Relaxed structures: Mg2IrCuO6

One point defect at a time was put into Mg2IrCuO6: Mg vacancy (site 1 of 2); Cu vacancy. The perfect cell has 40 atoms. Its lattice was held, and the atoms relaxed.

A neutral Mg vacancy (site 1 of 2) in Mg2IrCuO6 (R3), 40-atom cell, relaxed in r2SCAN:
{"group": "R3", "cell": {"a": 10.173, "c": 13.582}, "sites": [["Cu", "3a", 0, 0, 0.9905], ["Cu", "9b", 0.0006, 0.4979, 0.9992], ["Ir", "3a", 0, 0, 0.4863], ["Ir", "9b", 0.0128, 0.5037, 0.4888], ["Mg", "3a", 0, 0, 0.2794], ["Mg", "9b", 0.003, 0.5024, 0.2858], ["Mg", "9b", 0.0046, 0.5046, 0.7888], ["O", "9b", 0.0013, 0.1492, 0.3939], ["O", "9b", 0.0079, 0.3239, 0.2253], ["O", "9b", 0.0104, 0.6904, 0.7306], ["O", "9b", 0.0156, 0.1901, 0.7307], ["O", "9b", 0.0179, 0.8483, 0.9013], ["O", "9b", 0.1506, 0.6689, 0.8889], ["O", "9b", 0.1713, 0.153, 0.5569], ["O", "9b", 0.1719, 0.4813, 0.7292]]}

A neutral Mg vacancy (site 1 of 2) in Mg2IrCuO6 (R3), 40-atom cell, relaxed in PBEsol:
{"group": "R3", "cell": {"a": 10.19, "c": 13.558}, "sites": [["Cu", "3a", 0, 0, 0.9904], ["Cu", "9b", 0.0004, 0.4978, 0.0001], ["Ir", "3a", 0, 0, 0.4856], ["Ir", "9b", 0.0122, 0.5032, 0.4884], ["Mg", "3a", 0, 0, 0.2783], ["Mg", "9b", 0.003, 0.5023, 0.2848], ["Mg", "9b", 0.0047, 0.5048, 0.7886], ["O", "9b", 0.0014, 0.1491, 0.394], ["O", "9b", 0.0072, 0.3228, 0.2251], ["O", "9b", 0.0111, 0.6912, 0.731], ["O", "9b", 0.015, 0.1896, 0.731], ["O", "9b", 0.0193, 0.8486, 0.9017], ["O", "9b", 0.1498, 0.6688, 0.8894], ["O", "9b", 0.1705, 0.152, 0.5566], ["O", "9b", 0.1723, 0.4813, 0.7293]]}

A neutral Cu vacancy in Mg2IrCuO6 (R3), 40-atom cell, relaxed in r2SCAN:
{"group": "R3", "cell": {"a": 10.173, "c": 13.582}, "sites": [["Cu", "9b", 0.1668, 0.8316, 0.3323], ["Ir", "3a", 0, 0, 0.491], ["Ir", "9b", 0.1678, 0.336, 0.8195], ["Mg", "3a", 0, 0, 0.2861], ["Mg", "3a", 0, 0, 0.7996], ["Mg", "9b", 0.167, 0.3345, 0.1235], ["Mg", "9b", 0.1693, 0.3398, 0.6178], ["O", "9b", 0.0007, 0.6488, 0.3936], ["O", "9b", 0.0044, 0.3199, 0.227], ["O", "9b", 0.0058, 0.8228, 0.2232], ["O", "9b", 0.0063, 0.1512, 0.3971], ["O", "9b", 0.0136, 0.1825, 0.7302], ["O", "9b", 0.0188, 0.8452, 0.8879], ["O", "9b", 0.1621, 0.4737, 0.7312], ["O", "9b", 0.1727, 0.155, 0.5596]]}

A neutral Cu vacancy in Mg2IrCuO6 (R3), 40-atom cell, relaxed in PBEsol:
{"group": "R3", "cell": {"a": 10.19, "c": 13.558}, "sites": [["Cu", "9b", 0.1669, 0.8317, 0.3331], ["Ir", "3a", 0, 0, 0.49], ["Ir", "9b", 0.167, 0.3356, 0.8191], ["Mg", "3a", 0, 0, 0.2844], ["Mg", "3a", 0, 0, 0.8009], ["Mg", "9b", 0.1669, 0.8327, 0.1231], ["Mg", "9b", 0.1694, 0.3398, 0.617], ["O", "9b", 0.0019, 0.6488, 0.394], ["O", "9b", 0.0038, 0.319, 0.2268], ["O", "9b", 0.0049, 0.8214, 0.2232], ["O", "9b", 0.0063, 0.151, 0.3969], ["O", "9b", 0.0137, 0.1828, 0.7307], ["O", "9b", 0.0195, 0.8456, 0.8891], ["O", "9b", 0.1631, 0.4749, 0.731], ["O", "9b", 0.1715, 0.1539, 0.5594]]}
